TaTiRu2 (Pccm)

TaTiRu2 was modelled from TaRh (P4/nmm) by replacing Rh by Ru, then making a 2 + 2 superlattice of Ta and Ti (110) planes.

Structure relaxed by r2SCAN in the program VASP. Relaxed separately: PBEsol (VASP) and the machine-learned potential PET-MAD-S 1.6.

Computing times, on virtual CPUs of a shared Intel Xeon server
Method | k-points | One run
r2SCAN (VASP) | 7×5×4 | not given
r2SCAN (GPAW) | 7×5×4 | 30 min on 8 CPUs
PBEsol (VASP) | 7×5×4 | not given
PET-MAD-S 1.6 | n/a | under 1 s on 1 CPU
One run is the wall time to compute the 16-atom cell from scratch, at fixed geometry with those k-points, plus any analysis of its bands, orbitals and charges, which differs between methods.

The density of states is a broadened average over interpolated bands, and can be 20% or more from the value at the Fermi level itself.

Formation energy (eV/atom): r2SCAN gives −0.283, PBEsol gives −0.228, PET-MAD-S 1.6 gives −0.280
Volume per atom (Å³): r2SCAN gives 15.41, PBEsol gives 15.05, PET-MAD-S 1.6 gives 15.41
Bulk modulus (GPa): PET-MAD-S 1.6 gives 169
Density of states within 0.4 eV of E_F (states/eV per atom): r2SCAN gives 0.69, PBEsol gives 0.74

It has no band gap in r2SCAN, and the states at the Fermi level are mainly Ru d.

At 0 K, PET-MAD-S 1.6 finds no imaginary vibration in a supercell of 64 atoms.

The crystal is orthorhombic (Pccm). Its primitive cell in extended XYZ format, in Å:
16
Lattice="0 -4.4287 0 -6.3121 0 0 0 0 -8.8218" pbc="T T T"
Ru -4.086 -1.107 -7.677
Ru -4.063 -1.107 -3.351
Ru -4.063 -3.322 -1.06
Ru -4.086 -3.322 -5.555
Ru -2.226 -3.322 -7.677
Ru -2.249 -3.322 -3.351
Ru -2.249 -1.107 -1.06
Ru -2.226 -1.107 -5.555
Ti -0.897 -1.107 -7.714
Ti -0.897 -3.322 -5.519
Ti -5.415 -3.322 -7.714
Ti -5.415 -1.107 -5.519
Ta -0.89 -1.107 -3.323
Ta -0.89 -3.322 -1.088
Ta -5.422 -3.322 -3.323
Ta -5.422 -1.107 -1.088